Relaxed structures: Ge2Si3C3Sn2

In Ge2Si3C3Sn2, every Ge atom was replaced by Zr or Pb. Each began in the structure of Ge2Si3C3Sn2, and the atoms and the lattice relaxed within its symmetry.

Zr2Si3C3Sn2 (R3m), unstable to distortion according to a learned potential, relaxed in PBE:
{"group": "R3m", "cell": {"a": 3.307, "c": 55.299}, "sites": [["C", "3a", 0, 0, 0.3998], ["C", "3a", 0, 0, 0.5889], ["C", "3a", 0, 0, 0.8668], ["Si", "3a", 0, 0, 0.0782], ["Si", "3a", 0, 0, 0.3661], ["Si", "3a", 0, 0, 0.834], ["Sn", "3a", 0, 0, 0.5503], ["Sn", "3a", 0, 0, 0.9403], ["Zr", "3a", 0, 0, 0.1301], ["Zr", "3a", 0, 0, 0.9956]]}

Pb2Si3C3Sn2 (R3m), unstable to distortion according to a learned potential, relaxed in PBE:
{"group": "R3m", "cell": {"a": 3.367, "c": 61.296}, "sites": [["C", "3a", 0, 0, 0.1298], ["C", "3a", 0, 0, 0.4133], ["C", "3a", 0, 0, 0.5971], ["Pb", "3a", 0, 0, 0.015], ["Pb", "3a", 0, 0, 0.8734], ["Si", "3a", 0, 0, 0.1595], ["Si", "3a", 0, 0, 0.6279], ["Si", "3a", 0, 0, 0.9211], ["Sn", "3a", 0, 0, 0.0647], ["Sn", "3a", 0, 0, 0.4483]]}

Zr2Si3C3Sn2 (R3m), held on the lattice of Ge2Si3C3Sn2, relaxed in PBE:
{"group": "R3m", "cell": {"a": 3.627, "c": 45.204}, "sites": [["C", "3a", 0, 0, 0.4196], ["C", "3a", 0, 0, 0.5927], ["C", "3a", 0, 0, 0.8637], ["Si", "3a", 0, 0, 0.0636], ["Si", "3a", 0, 0, 0.3738], ["Si", "3a", 0, 0, 0.8238], ["Sn", "3a", 0, 0, 0.5461], ["Sn", "3a", 0, 0, 0.9428], ["Zr", "3a", 0, 0, 0.0068], ["Zr", "3a", 0, 0, 0.1172]]}
